Relaxed structures: Y3InN4

One point defect at a time was put into Y3InN4: Y-on-In antisite; Cu interstitial. The perfect cell has 32 atoms. Its lattice was held, and the atoms relaxed.

A neutral Y-on-In antisite in Y3InN4 (Pmmm), 32-atom cell, relaxed in PBEsol (VASP):
{"group": "Fmmm", "cell": {"a": 9.662, "b": 13.492, "c": 13.655}, "sites": [["In", "4b", 0, 0, 0.5], ["In", "8i", 0, 0, 0.2486], ["N", "8d", 0.25, 0, 0.25], ["N", "8e", 0.25, 0.25, 0], ["N", "8f", 0.25, 0.25, 0.25], ["N", "8g", 0.2444, 0, 0], ["N", "16m", 0, 0.1249, 0.3748], ["N", "16m", 0, 0.1272, 0.1237], ["Y", "4a", 0, 0, 0], ["Y", "8c", 0, 0.25, 0.25], ["Y", "8h", 0, 0.2491, 0.5], ["Y", "32p", 0.2487, 0.1234, 0.3745]]}

A neutral Cu interstitial in Y3InN4 (Pmmm), 32-atom cell, relaxed in PBEsol (VASP):
33
Lattice="0 4.8312 6.7462 0 -4.8312 6.7462 6.8273 -4.8312 0" pbc="T T T"
N 3.395 -2.364 1.56
Y 6.815 -4.78 1.675
In 1.718 -2.409 3.312
N 1.701 -0.001 3.333
N 5.136 -4.944 3.372
In 5.136 -2.879 3.965
N 0.042 -2.466 4.977
Y 3.438 -0.063 4.955
Y 3.363 -4.929 5.05
N 3.383 -2.472 5.108
Y 0.081 -0.098 5.05
N 0.061 2.359 5.108
Y 5.136 -7.328 6.5
N 1.68 -4.842 6.699
N 5.136 -4.835 6.692
Y 1.711 -2.422 6.712
N 1.764 -0.011 6.699
N 5.136 -0.017 6.684
Y 1.733 2.409 6.712
Y 5.136 -2.419 6.854
N 0.05 -2.364 8.306
Y 3.31 -4.743 8.389
N 3.418 -2.373 8.403
Y 0.134 0.088 8.389
Y 3.457 0.052 8.421
N 0.026 2.459 8.403
Cu 5.136 -6.437 8.842
N 5.136 -4.792 10.033
In 5.136 -2.466 10.055
In 1.726 -2.409 10.058
N 1.743 -0.001 10.079
N 3.402 -2.466 11.723
Y 0.006 -0.063 11.701
